Relaxed structures: Sr2LaTaO6

One point defect at a time was put into Sr2LaTaO6: O vacancy (site 1 of 3); Ta-on-La antisite. The perfect cell has 40 atoms. Its lattice was held, and the atoms relaxed.

Sr2LaTaO6 (P21/c), relaxed in r2SCAN:
{"group": "P2_1/c", "cell": {"a": 5.887, "b": 6.071, "c": 10.253, "beta": 124.71}, "sites": [["La", "2a", 0, 0, 0], ["O", "4e", 0.1748, 0.0416, 0.2751], ["O", "4e", 0.274, 0.6825, 0.0479], ["O", "4e", 0.383, 0.2286, 0.0602], ["Sr", "4e", 0.2606, 0.0468, 0.7475], ["Ta", "2d", 0.5, 0, 0.5]]}

A neutral O vacancy (site 1 of 3) in Sr2LaTaO6 (P21/c), 40-atom cell, relaxed in r2SCAN:
39
Lattice="5.8874 6.071 0.0004 -5.8874 6.071 -0.0004 -5.8386 0 8.4276" pbc="T T T"
La -5.889 6.068 0.029
Ta -2.933 9.117 0.025
Ta 2.931 9.113 0.003
O 1.323 1.95 0.349
O 1.347 7.981 0.436
O -3.999 4.673 0.538
O 1.927 4.665 0.482
O -2.335 2.773 1.905
O -2.317 8.809 1.932
Sr 0.082 3.321 2.073
Sr -2.974 6.346 2.146
Sr 2.872 6.363 2.127
Sr 0.096 9.358 2.124
O -6.48 5.782 2.326
O -0.532 5.828 2.297
O -4.812 7.702 3.658
O 1.083 7.714 3.748
O -4.248 4.95 3.831
O 1.649 4.965 3.807
La -2.91 3.048 4.195
Ta -5.864 6.072 4.217
Ta 0.029 6.063 4.205
La -2.929 9.112 4.231
O -7.466 7.19 4.602
O -1.584 7.171 4.585
O -1.018 4.406 4.663
O -6.899 4.432 4.753
O 0.571 6.265 6.12
O -5.238 6.383 6.09
Sr -8.743 5.845 6.305
Sr -2.812 5.823 6.293
Sr -5.962 8.844 6.33
Sr -5.957 2.718 6.358
O -3.512 9.37 6.55
O -1.849 7.466 7.924
O -7.18 4.145 8.046
O -7.71 7.471 7.95
O -7.236 10.247 7.957
La -5.83 6.065 8.388

A neutral O vacancy (site 1 of 3) in Sr2LaTaO6 (P21/c), 40-atom cell, relaxed in PBEsol:
39
Lattice="5.8502 6.0378 0.0012 -5.8502 6.0378 -0.0012 -5.8006 0 8.3755" pbc="T T T"
La -5.855 6.037 0.031
Ta -2.909 9.071 0.042
Ta 2.909 9.063 0.001
O 1.304 1.94 0.344
O 1.911 4.644 0.496
O 1.336 7.927 0.453
O -3.985 4.649 0.555
O -2.299 2.747 1.896
O -2.294 8.745 1.924
Sr 0.089 3.308 2.058
Sr -2.954 6.309 2.138
Sr 2.845 6.333 2.117
Sr 0.101 9.309 2.115
O -6.456 5.74 2.307
O -0.534 5.787 2.273
O -4.773 7.661 3.616
O 1.087 7.677 3.714
O -4.215 4.914 3.8
O 1.647 4.931 3.774
La -2.887 3.031 4.157
Ta -5.827 6.037 4.19
Ta 0.03 6.03 4.178
La -2.914 9.06 4.218
O -1.015 4.374 4.643
O -1.582 7.134 4.553
O -7.421 7.16 4.587
O -6.862 4.402 4.736
O 0.576 6.239 6.089
O -5.187 6.359 6.055
Sr -2.788 5.787 6.245
Sr -5.913 2.703 6.324
Sr -8.687 5.821 6.267
Sr -5.942 8.79 6.293
O -3.514 9.332 6.506
O -7.647 7.43 7.897
O -1.833 7.422 7.854
O -7.197 10.205 7.887
O -7.133 4.131 7.985
La -5.789 6.03 8.331

A neutral Ta-on-La antisite in Sr2LaTaO6 (P21/c), 40-atom cell, spin-polarized, relaxed in r2SCAN:
{"group": "P-1", "cell": {"a": 8.457, "b": 8.457, "c": 10.253, "alpha": 113.35, "beta": 113.35, "gamma": 91.76}, "sites": [["La", "1g", 0, 0.5, 0.5], ["La", "2i", 0.2529, 0.2606, 0.0125], ["O", "2i", 0.0001, 0.7926, 0.55], ["O", "2i", 0.0542, 0.7433, 0.0633], ["O", "2i", 0.1151, 0.5682, 0.7845], ["O", "2i", 0.1481, 0.1497, 0.7304], ["O", "2i", 0.1867, 0.9576, 0.9707], ["O", "2i", 0.2345, 0.9747, 0.4785], ["O", "2i", 0.3007, 0.3694, 0.2813], ["O", "2i", 0.3188, 0.5642, 0.5842], ["O", "2i", 0.3301, 0.5641, 0.0777], ["O", "2i", 0.4055, 0.9242, 0.2667], ["O", "2i", 0.4684, 0.7978, 0.9866], ["O", "2i", 0.4964, 0.2698, 0.5288], ["Sr", "2i", 0.1411, 0.0881, 0.2503], ["Sr", "2i", 0.1665, 0.6427, 0.2707], ["Sr", "2i", 0.3566, 0.3542, 0.7186], ["Sr", "2i", 0.3587, 0.9008, 0.7536], ["Ta", "1b", 0, 0, 0.5], ["Ta", "1f", 0.5, 0, 0.5], ["Ta", "1h", 0.5, 0.5, 0.5], ["Ta", "2i", 0.2477, 0.7416, 0.9992]]}

A neutral Ta-on-La antisite in Sr2LaTaO6 (P21/c), 40-atom cell, spin-polarized, relaxed in PBEsol:
{"group": "P-1", "cell": {"a": 8.407, "b": 8.407, "c": 10.188, "alpha": 113.33, "beta": 113.33, "gamma": 91.81}, "sites": [["La", "1g", 0, 0.5, 0.5], ["La", "2i", 0.2542, 0.261, 0.0128], ["O", "2i", 0.0003, 0.7927, 0.5518], ["O", "2i", 0.0529, 0.7436, 0.064], ["O", "2i", 0.1141, 0.5658, 0.7835], ["O", "2i", 0.1508, 0.1499, 0.7318], ["O", "2i", 0.1854, 0.9588, 0.9707], ["O", "2i", 0.236, 0.9751, 0.478], ["O", "2i", 0.2997, 0.3679, 0.2806], ["O", "2i", 0.318, 0.564, 0.5854], ["O", "2i", 0.3316, 0.565, 0.0802], ["O", "2i", 0.4047, 0.9242, 0.2662], ["O", "2i", 0.4685, 0.7998, 0.986], ["O", "2i", 0.499, 0.268, 0.5293], ["Sr", "2i", 0.1396, 0.0871, 0.2484], ["Sr", "2i", 0.1667, 0.6417, 0.2698], ["Sr", "2i", 0.3553, 0.3525, 0.7156], ["Sr", "2i", 0.358, 0.901, 0.7538], ["Ta", "1b", 0, 0, 0.5], ["Ta", "1f", 0.5, 0, 0.5], ["Ta", "1h", 0.5, 0.5, 0.5], ["Ta", "2i", 0.2475, 0.7415, 0.9993]]}
